Relaxed structures: YCu

In YCu, a fraction x of the Y atoms was replaced by Sc. Every composition used one cell of 4 atoms with 2 of these sites, and the atoms and the lattice relaxed.

YScCu2 (Fm-3m), relaxed in PBE (Quantum ESPRESSO):
{"group": "Fm-3m", "cell": {"a": 6.743}, "sites": [["Cu", "8c", 0.25, 0.25, 0.25], ["Sc", "4a", 0, 0, 0], ["Y", "4b", 0, 0, 0.5]]}
